Relaxed structures: MgGeP2

The amount of Ta in MgGeP2 was varied, by putting it in place of one Mg atom in cells of 40 and 16 atoms. In each cell the atoms and the lattice relaxed.

MgGeP2 (I-42d), relaxed in vdW-DF3-opt2 (Quantum ESPRESSO):
{"group": "I-42d", "cell": {"a": 5.774, "c": 10.663}, "sites": [["Ge", "4b", 0, 0, 0.5], ["Mg", "4a", 0, 0, 0], ["P", "8d", 0.2222, 0.75, 0.625]]}

MgGeP2 (I-42d), relaxed in r2SCANh (our DFT code):
{"group": "I-42d", "cell": {"a": 5.756, "c": 10.589}, "sites": [["Ge", "4b", 0, 0, 0.5], ["Mg", "4a", 0, 0, 0], ["P", "8d", 0.219, 0.75, 0.625]]}

Ta substituting for Mg in MgGeP2 (I-42d), 10% Ta, spin-polarized, relaxed in r2SCAN (our DFT code):
{"group": "I-4", "cell": {"a": 12.818, "c": 10.747}, "sites": [["Ge", "2a", 0, 0, 0], ["Ge", "2d", 0, 0.5, 0.75], ["Ge", "8g", 0.0972, 0.7, 0.5012], ["Ge", "8g", 0.1004, 0.201, 0.2512], ["Mg", "2b", 0, 0, 0.5], ["Mg", "8g", 0.0991, 0.1986, 0.7521], ["Mg", "8g", 0.1022, 0.6983, 0.0011], ["P", "8g", 0.0395, 0.355, 0.6277], ["P", "8g", 0.0438, 0.8382, 0.3748], ["P", "8g", 0.0578, 0.8617, 0.8774], ["P", "8g", 0.059, 0.3523, 0.1297], ["P", "8g", 0.2367, 0.7547, 0.6243], ["Ta", "2c", 0, 0.5, 0.25]]}

Ta substituting for Mg in MgGeP2 (I-42d), 10% Ta, spin-polarized, relaxed in PBEsol (our DFT code):
{"group": "I-4", "cell": {"a": 12.795, "c": 10.722}, "sites": [["Ge", "2a", 0, 0, 0], ["Ge", "2d", 0, 0.5, 0.75], ["Ge", "8g", 0.0971, 0.7004, 0.5017], ["Ge", "8g", 0.1003, 0.2013, 0.2511], ["Mg", "2b", 0, 0, 0.5], ["Mg", "8g", 0.0985, 0.1981, 0.7528], ["Mg", "8g", 0.1022, 0.6972, 0.0022], ["P", "8g", 0.0399, 0.3546, 0.6284], ["P", "8g", 0.0438, 0.8385, 0.3745], ["P", "8g", 0.0584, 0.8612, 0.8785], ["P", "8g", 0.0593, 0.3536, 0.1308], ["P", "8g", 0.237, 0.7546, 0.6248], ["Ta", "2c", 0, 0.5, 0.25]]}

Ta substituting for Mg in MgGeP2 (I-42d), 10% Ta, spin-polarized, relaxed in r2SCAN+D3(BJ) (our DFT code):
{"group": "I-4", "cell": {"a": 12.763, "c": 10.675}, "sites": [["Ge", "2a", 0, 0, 0], ["Ge", "2d", 0, 0.5, 0.75], ["Ge", "8g", 0.0973, 0.7001, 0.5012], ["Ge", "8g", 0.1004, 0.2009, 0.251], ["Mg", "2b", 0, 0, 0.5], ["Mg", "8g", 0.0991, 0.1986, 0.7522], ["Mg", "8g", 0.1021, 0.6983, 0.0011], ["P", "8g", 0.0397, 0.3549, 0.6277], ["P", "8g", 0.0438, 0.8384, 0.3747], ["P", "8g", 0.0576, 0.8615, 0.8774], ["P", "8g", 0.059, 0.352, 0.1294], ["P", "8g", 0.2369, 0.7547, 0.6244], ["Ta", "2c", 0, 0.5, 0.25]]}

Ta substituting for Mg in MgGeP2 (I-42d), 10% Ta, spin-polarized, relaxed in r2SCANh (our DFT code):
{"group": "I-4", "cell": {"a": 12.8, "c": 10.709}, "sites": [["Ge", "2a", 0, 0, 0], ["Ge", "2d", 0, 0.5, 0.75], ["Ge", "8g", 0.0973, 0.6999, 0.5011], ["Ge", "8g", 0.1004, 0.2011, 0.2511], ["Mg", "2b", 0, 0, 0.5], ["Mg", "8g", 0.0991, 0.1985, 0.752], ["Mg", "8g", 0.1021, 0.6985, 0.0009], ["P", "8g", 0.0392, 0.3551, 0.6277], ["P", "8g", 0.0436, 0.8379, 0.3748], ["P", "8g", 0.0579, 0.862, 0.8771], ["P", "8g", 0.0593, 0.3519, 0.1293], ["P", "8g", 0.2366, 0.7548, 0.6243], ["Ta", "2c", 0, 0.5, 0.25]]}

Ta substituting for Mg in MgGeP2 (I-42d), 10% Ta, spin-polarized, relaxed in HSE06 (our DFT code):
{"group": "I-4", "cell": {"a": 12.819, "c": 10.719}, "sites": [["Ge", "2a", 0, 0, 0], ["Ge", "2d", 0, 0.5, 0.75], ["Ge", "8g", 0.0969, 0.6997, 0.5009], ["Ge", "8g", 0.1007, 0.2011, 0.251], ["Mg", "2b", 0, 0, 0.5], ["Mg", "8g", 0.0992, 0.1986, 0.7517], ["Mg", "8g", 0.1021, 0.6988, 0.0012], ["P", "8g", 0.0397, 0.3553, 0.6274], ["P", "8g", 0.0435, 0.8379, 0.3748], ["P", "8g", 0.0576, 0.8619, 0.8769], ["P", "8g", 0.0593, 0.3518, 0.1292], ["P", "8g", 0.2364, 0.7543, 0.624], ["Ta", "2c", 0, 0.5, 0.25]]}

Ta substituting for Mg in MgGeP2 (I-42d), 25% Ta, relaxed in r2SCAN (our DFT code):
16
Lattice="-2.8624 2.8235 -5.46 2.8624 -2.8235 -5.46 -5.7403 -5.6628 0" pbc="T T T"
Mg -0.004 -2.827 -8.171
Ge -2.866 -0.004 -8.15
P -4.382 -4.315 -6.899
P -1.429 -1.264 -6.798
Ge -5.747 -5.635 -5.475
Mg -8.55 -2.868 -5.453
Mg -2.923 -2.803 -5.453
Ge -5.726 -0.035 -5.475
P -4.371 -7.004 -4.058
P -7.001 -4.275 -4.071
P -1.377 -4.314 -4.058
P -4.472 -1.395 -4.071
Ta -2.874 -5.659 -2.772
Ge -5.736 -2.835 -2.759
P -4.229 -4.179 -1.439
P -1.442 -1.567 -1.338

Ta substituting for Mg in MgGeP2 (I-42d), 25% Ta, relaxed in PBEsol (our DFT code):
16
Lattice="-2.8626 2.8131 -5.435 2.8626 -2.8131 -5.435 -5.7445 -5.6457 0" pbc="T T T"
Mg -0.005 -2.818 -8.129
Ge -2.867 -0.005 -8.117
P -4.4 -4.3 -6.875
P -1.437 -1.269 -6.765
Ge -5.756 -5.619 -5.452
Ge -5.723 -0.036 -5.452
Mg -8.538 -2.856 -5.425
Mg -2.941 -2.799 -5.425
P -4.378 -6.982 -4.042
P -7.004 -4.267 -4.042
P -1.376 -4.3 -4.042
P -4.475 -1.388 -4.042
Ta -2.877 -5.641 -2.774
Ge -5.74 -2.828 -2.736
P -4.216 -4.169 -1.44
P -1.435 -1.554 -1.33

Ta substituting for Mg in MgGeP2 (I-42d), 25% Ta, relaxed in WC (GPAW):
16
Lattice="-2.8657 2.8164 -5.4477 2.8657 -2.8164 -5.4477 -5.7513 -5.6531 0" pbc="T T T"
Mg -0.005 -2.821 -8.149
Ge -2.871 -0.005 -8.137
P -4.402 -4.3 -6.89
P -1.438 -1.275 -6.781
Ge -5.761 -5.626 -5.464
Ge -5.731 -0.037 -5.464
Mg -8.55 -2.863 -5.438
Mg -2.942 -2.801 -5.438
P -4.378 -6.992 -4.052
P -7.018 -4.273 -4.052
P -1.383 -4.304 -4.052
P -4.475 -1.391 -4.052
Ta -2.881 -5.648 -2.779
Ge -5.746 -2.832 -2.743
P -4.225 -4.18 -1.442
P -1.438 -1.552 -1.334

Ta substituting for Mg in MgGeP2 (I-42d), 25% Ta, relaxed in vdW-DF3-opt2 (Quantum ESPRESSO):
16
Lattice="-2.8727 2.8261 -5.4836 2.8727 -2.8261 -5.4836 -5.7638 -5.671 0" pbc="T T T"
Mg -0.005 -2.831 -8.201
Ge -2.877 -0.005 -8.188
P -4.402 -4.302 -6.93
P -1.438 -1.284 -6.825
Ge -5.775 -5.641 -5.501
Mg -8.577 -2.875 -5.474
Mg -2.941 -2.806 -5.474
Ge -5.743 -0.039 -5.501
P -4.376 -7.015 -4.083
P -7.044 -4.284 -4.082
P -1.397 -4.318 -4.083
P -4.474 -1.396 -4.082
Ta -2.887 -5.666 -2.793
Ge -5.759 -2.84 -2.767
P -4.243 -4.204 -1.446
P -1.444 -1.552 -1.342

Ta substituting for Mg in MgGeP2 (I-42d), 25% Ta, relaxed in r2SCAN+D3(BJ) (our DFT code):
16
Lattice="-2.8503 2.8111 -5.4233 2.8503 -2.8111 -5.4233 -5.7146 -5.6364 0" pbc="T T T"
Mg -0.003 -2.815 -8.115
Ge -2.854 -0.004 -8.1
P -4.364 -4.299 -6.849
P -1.426 -1.262 -6.755
Ge -5.724 -5.613 -5.437
Mg -8.509 -2.853 -5.416
Mg -2.913 -2.79 -5.416
Ge -5.698 -0.031 -5.437
P -6.971 -4.256 -4.04
P -1.366 -4.287 -4.037
P -4.451 -1.388 -4.04
P 1.359 -1.343 -4.037
Ta -2.861 -5.633 -2.756
Ge -5.711 -2.822 -2.734
P -4.208 -4.156 -1.425
P -1.431 -1.556 -1.332

Ta substituting for Mg in MgGeP2 (I-42d), 25% Ta, relaxed in HSE06 (our DFT code):
16
Lattice="-2.8581 2.8231 -5.463 2.8581 -2.8231 -5.463 -5.7259 -5.6561 0" pbc="T T T"
Mg -0.002 -2.826 -8.172
Ge -2.861 -0.002 -8.156
P -4.371 -4.31 -6.903
P -1.425 -1.259 -6.803
Ge -5.732 -5.623 -5.48
Mg -8.53 -2.865 -5.454
Mg -2.917 -2.796 -5.454
Ge -5.715 -0.038 -5.48
P -6.984 -4.269 -4.07
P -1.364 -4.308 -4.065
P -4.463 -1.392 -4.07
P 1.36 -1.343 -4.065
Ta -2.865 -5.654 -2.775
Ge -5.724 -2.831 -2.756
P -4.218 -4.174 -1.44
P -1.438 -1.569 -1.34
